Crystal record: MgCo2F8 (I422)

The starting structure is that of CaCu2F8 (I422), with Cu replaced by Co, and Ca replaced by Mg.

Method
VASP relaxed the atoms and the lattice in PBE+U, with PBE PAW potentials (F, Mg, Co), a 520 eV cutoff, Gaussian smearing of 0.05 eV, U = 3.32 eV on Co d and 4×4×3 k-points along the computed cell's own vectors. r2SCAN was run once at that geometry, with no U, from the same starting spins. The spins are collinear and spin–orbit coupling is left out, so no moment has an orbital part. An atom's moment is the part within a sphere round it, so the atoms' moments needn't add up to the cell's. In a test, such moments on V to Ni lay typically 0.2 to 0.4 μB from measured ordered moments. In a test, a search of spin orders like the one below ended with antiparallel spins for three in four known antiferromagnets, and with parallel ones for seven in eight ferromagnets.

Computing times, on virtual CPUs of a shared Intel Xeon server
Method | k-points | Work | Runs | Total CPU time
PBE+U (VASP) | 4×4×3 | 1 cell of 22 atoms, relaxed | 19 | 3.8 h
r2SCAN (VASP) | 4×4×3 | 1 cell of 22 atoms, fixed geometry | 1 | 94 min
A total includes any relaxation, mostly from another method's geometry, and further runs for band edges, spin states, other properties or references, whose cells and meshes can differ.

A machine-learned potential finds that the relaxed structure, once disturbed, distorts and gains about 80 meV per atom or more. The atoms moved far, or the cell changed much in shape, as it relaxed. So its bonds may not be those of the starting structure. The PBE+U formation energy is against the pure elements, each relaxed by the same method but with no U on Co. It includes the fitted corrections of Wang et al. (2021) that the Materials Project uses: −0.462 eV for each F and −1.638 eV for each Co. In a test on known compounds, such values lay typically 0.05 eV per atom from measured enthalpies, and over 0.18 in one case of ten. It doesn't show whether the crystal is stable against other compounds.

Structure
The crystal is tetragonal (I422). Its 22-atom cell in POSCAR format:
MgCo2F8
1.0
0 6.1529 0
-6.1529 0 0
0 0 9.5302
F Mg Co
16 2 4
Direct
0.4323 0.2145 0.3721
0.7855 0.5677 0.6279
0.7145 0.9323 0.1279
0.0677 0.7145 0.1279
0.0677 0.2855 0.8721
0.2145 0.5677 0.3721
0.2855 0.9323 0.8721
0.4323 0.7855 0.6279
0.9323 0.7145 0.8721
0.2855 0.0677 0.1279
0.2145 0.4323 0.6279
0.5677 0.2145 0.6279
0.5677 0.7855 0.3721
0.7145 0.0677 0.8721
0.7855 0.4323 0.3721
0.9323 0.2855 0.1279
0 0 0
0.5 0.5 0.5
0.5 0 0.25
0 0.5 0.25
0 0.5 0.75
0.5 0 0.75

Spin moments in μB, in the same order of atoms:
PBE+U: 0.17 −0.17 0.17 0.17 −0.17 0.17 −0.17 −0.17 −0.17 0.17 −0.17 −0.17 0.17 −0.17 0.17 0.17 0.00 0.00 3.19 3.19 −3.19 −3.19
r2SCAN: 0.19 −0.19 0.19 0.19 −0.19 0.19 −0.19 −0.19 −0.19 0.19 −0.19 −0.19 0.19 −0.19 0.19 0.19 0.00 0.00 3.15 3.15 −3.15 −3.15

Results
Property | Method and value
Net spin moment of the 22-atom cell | PBE+U gives 0.00 μB, r2SCAN gives 0.00 μB
Formation energy | PBE+U gives −2.491 eV/atom
Volume | PBE+U gives 16.40 Å³ per atom

In PBE+U the state given has antiparallel spins that cancel, and a gap at the computed k-points. Its spins started with sizes of 4 μB on Co. The cell was doubled to hold this order. The crystal was first relaxed from a start with parallel spins, and two other patterns of signs were then tried at that geometry. The lower lay 5 meV per atom of Co below the first state, so it was relaxed in its turn and is the one given. The first had parallel spins, with a net moment of 16.00 μB for this cell. So small a difference leaves the true order open. The same was done from low starting moments on Co, which ended 36 meV per atom higher, with up to 2.0 μB on Co. The relaxation kept the symmetry of the atoms and their starting spins. Any distortions of under 0.02 Å were then averaged out.